Hf7TiSn4 (C2/m)

Hf7TiSn4 was built from Ti2Sn (P63/mmc) by replacing 87.5% of the Ti by Hf in an ordered pattern.

r2SCAN: meta-GGA DFT (VASP), gave the structure
PBEsol: plane-wave DFT (VASP), relaxed for itself
PET-OMAD-S: machine-learned potential, relaxed for itself

Computing times, on virtual CPUs of a shared Intel Xeon server
Method | k-points | One run
r2SCAN (VASP) | 7×7×7 | not given
r2SCAN (GPAW) | 7×7×7 | 17 min on 8 CPUs
PBEsol (VASP) | 7×7×7 | not given
PET-OMAD-S | n/a | under 1 s on 1 CPU
One run is the wall time to compute the 12-atom cell from scratch, at fixed geometry with those k-points, plus any analysis of its bands, orbitals and charges, which differs between methods.

The density of states is a broadened average over interpolated bands, and can be 20% or more from the value at the Fermi level itself.

The crystal is monoclinic (C2/m). Its primitive cell in fractional coordinates:
a, b, c = 4.97, 7.694, 7.694 Å; α, β, γ = 68.04°, 108.84°, 108.84°
Hf 0 0 0
Hf 0.2526 0.2527 0.2525
Hf 0.7474 0.7473 0.7475
Hf 0.1237 0.4577 0.7897
Hf 0.6249 0.9576 0.2921
Hf 0.8763 0.5423 0.2103
Hf 0.3751 0.0424 0.7079
Ti 0.5 0.5 0.5
Sn 0.3749 0.7076 0.0423
Sn 0.8755 0.2095 0.5416
Sn 0.6251 0.2924 0.9577
Sn 0.1245 0.7905 0.4584

Property | r2SCAN | PBEsol | PET-OMAD-S
Formation energy (eV/atom) | −0.304 | −0.342 | −0.349
Volume per atom (Å³) | 20.94 | 20.47 | 20.58
Bulk modulus (GPa) | n/a | n/a | 116
Density of states within 0.4 eV of E_F (states/eV per atom) | 0.60 | 0.69 | n/a

It has no band gap in r2SCAN, and the states at the Fermi level are mainly Hf d.

At 0 K, PET-OMAD-S finds no imaginary vibration in a supercell of 24 atoms. Its r2SCAN energy of mixing from Ti2Sn and Hf2Sn in the P63/mmc structure is +20 meV/atom.